Relaxed structures: BaCaZn

Films of BaCaZn with (110) faces were cut to different thicknesses. Each has the bulk's composition, and bare surfaces. Indices refer to the conventional cell of the ordered crystal (P4/nmm). The in-plane lattice was held at the bulk's, and all atoms relaxed.

The (110) surface of BaCaZn (P4/nmm), 5.4 Å film, relaxed in r2SCAN:
12
Lattice="14.1949 0 0 0 5.5392 0 0 0 15.7129" pbc="T T F"
Ba 1.916 1.385 6.267
Ba 12.279 4.154 6.267
Ca 5.744 1.385 6.528
Ca 8.451 4.154 6.528
Zn 10.191 1.385 6.789
Zn 4.004 4.154 6.789
Zn 4.004 1.385 8.924
Zn 10.191 4.154 8.924
Ca 8.451 1.385 9.185
Ca 5.744 4.154 9.185
Ba 12.279 1.385 9.446
Ba 1.916 4.154 9.446

The (110) surface of BaCaZn (P4/nmm), 5.4 Å film, relaxed in PBEsol:
12
Lattice="13.7747 0 0 0 5.4387 0 0 0 15.7129" pbc="T T F"
Ba 1.79 1.36 6.298
Ba 11.984 4.079 6.298
Ca 5.567 1.36 6.532
Ca 8.208 4.079 6.532
Zn 9.945 1.36 6.832
Zn 3.83 4.079 6.832
Zn 3.83 1.36 8.881
Zn 9.945 4.079 8.881
Ca 8.208 1.36 9.181
Ca 5.567 4.079 9.181
Ba 11.984 1.36 9.415
Ba 1.79 4.079 9.415

The (110) surface of BaCaZn (P4/nmm), 8.1 Å film, relaxed in r2SCAN:
18
Lattice="14.1949 0 0 0 5.5392 0 0 0 18.4258" pbc="T T F"
Ba 1.998 1.385 6.153
Ba 12.197 4.154 6.153
Zn 10.131 1.385 6.621
Zn 4.064 4.154 6.621
Ca 5.724 1.385 6.754
Ca 8.471 4.154 6.754
Zn 3.725 1.385 9.213
Ca 8.663 1.385 9.213
Ba 12.44 1.385 9.213
Ba 1.755 4.154 9.213
Ca 5.532 4.154 9.213
Zn 10.47 4.154 9.213
Ca 5.724 1.385 11.672
Ca 8.471 4.154 11.672
Zn 10.131 1.385 11.805
Zn 4.064 4.154 11.805
Ba 1.998 1.385 12.273
Ba 12.197 4.154 12.273

The (110) surface of BaCaZn (P4/nmm), 8.1 Å film, relaxed in PBEsol:
18
Lattice="13.7747 0 0 0 5.4387 0 0 0 18.4258" pbc="T T F"
Ba 1.868 1.36 6.222
Ba 11.906 4.079 6.222
Zn 9.903 1.36 6.681
Zn 3.872 4.079 6.681
Ca 5.535 1.36 6.751
Ca 8.24 4.079 6.751
Zn 3.603 1.36 9.213
Ca 8.387 1.36 9.213
Ba 12.119 1.36 9.213
Ba 1.656 4.079 9.213
Ca 5.388 4.079 9.213
Zn 10.172 4.079 9.213
Ca 5.535 1.36 11.675
Zn 9.903 1.36 11.745
Zn 3.872 4.079 11.745
Ca 8.24 4.079 11.675
Ba 1.868 1.36 12.204
Ba 11.906 4.079 12.204
